Relaxed structures: MnFe8Pt

In MnFe8Pt, every Mn atom was replaced by Ni, Cu or Pd. Each began in the structure of MnFe8Pt, and the atoms and the lattice relaxed within its symmetry.

MnFe8Pt (Cmmm), spin-polarized, relaxed in PBEsol (VASP):
{"group": "Cmmm", "cell": {"a": 4.052, "b": 20.04, "c": 2.859}, "sites": [["Fe", "4i", 0, 0.2005, 0], ["Fe", "4i", 0, 0.3927, 0], ["Fe", "4j", 0, 0.1039, 0.5], ["Fe", "4j", 0, 0.2973, 0.5], ["Mn", "2a", 0, 0, 0], ["Pt", "2c", 0, 0.5, 0.5]]}
